ZrPtSi2 (P4/nmm)

This crystal was derived from ZrCuSi2 (P4/nmm) by replacing Cu by Pt.

Structure relaxed by PBEsol in the program VASP. Relaxed separately: the machine-learned potential PET-MAD-S 1.6.

Computing times, on virtual CPUs of a shared server
Method | k-points | One run
PBEsol (VASP) | 9×9×4 | 3.9 min on 1 CPU
PET-MAD-S 1.6 | n/a | under 1 s on 1 CPU
One run is the wall time to compute the 8-atom cell from scratch, at fixed geometry with those k-points, plus any analysis of its bands, orbitals and charges, which differs between methods.

The density of states is a broadened average over interpolated bands, and can be 20% or more from the value at the Fermi level itself.

The crystal is tetragonal, P4/nmm (No. 129, origin choice 1), with a = 3.784 Å, c = 9.004 Å. Its sites are Si 2c (0, 1/2, 0.184), 2b (0, 0, 1/2); Pt 2a (0, 0, 0); Zr 2c (1/2, 0, 0.269).

At 0 K, PET-MAD-S 1.6 finds no imaginary vibration in a supercell of 32 atoms.

Property | Method and value
Formation energy (eV/atom) | PBEsol gives −0.788, PET-MAD-S 1.6 gives −0.728
Volume per atom (Å³) | PBEsol gives 16.11, PET-MAD-S 1.6 gives 16.49
Bulk modulus (GPa) | PET-MAD-S 1.6 gives 145
Density of states at E_F (states/eV per atom) | PBEsol gives 0.46

It has no band gap in PBEsol, and the states at the Fermi level are mainly Zr d and Pt d.